Sb2AlP3 (P3m1)

This crystal was derived from In2AlP3 (P3m1; itself made from InP by substitution) by replacing In by Sb.

VASP relaxed the cell in PBEsol, with PBE PAW potentials (Al, P, Sb), a 450 eV cutoff, Gaussian smearing of 0.1 eV. A copy was also relaxed with the machine-learned potential PET-OMat-S and PBE (GPAW).

Computing times, on virtual CPUs of a shared server
Method | k-points | One run
PBEsol (VASP) | 10×10×4 | not given
PBE (GPAW) | 10×10×4 | 3.8 min on 2 CPUs
r2SCAN+rVV10 (VASP) | 10×10×4 | not given
PET-OMat-S | n/a | under 1 s on 1 CPU
One run is the wall time to compute the 6-atom cell from scratch, at fixed geometry with those k-points, plus any analysis of its bands, orbitals and charges, which differs between methods.

The cell's proportions changed by 38% as it relaxed. A machine-learned potential finds that this structure, once disturbed, distorts and gains at least 87 meV per atom. The density of states is a broadened average over interpolated bands, and can be 20% or more from the value at the Fermi level itself. The formation energy's elemental references include orthorhombic P.

Property | PBEsol | PET-OMat-S | PBE
Formation energy (eV/atom) | 0.064 | −0.003 | n/a
Volume per atom (Å³) | 26.78 | 29.40 | 29.30
Density of states at E_F (states/eV per atom) | 0.19 | n/a | 0.09

It has no band gap in PBEsol, and the states at the Fermi level are mainly P p and Sb p.

At 0 K, PBEsol finds a vibration that is very soft or unstable. In PBEsol it is unstable against its elements.

The crystal is trigonal (P3m1). Its primitive cell in POSCAR format:
Sb2AlP3
1.0
3.8032 0 0
-1.9016 3.2936 0
0 0 12.8262
Al P Sb
1 3 2
Direct
0.6667 0.3333 0.3422
0 0 0.2906
0.6667 0.3333 0.5332
0.3333 0.6667 0.9163
0 0 0.0264
0.3333 0.6667 0.6414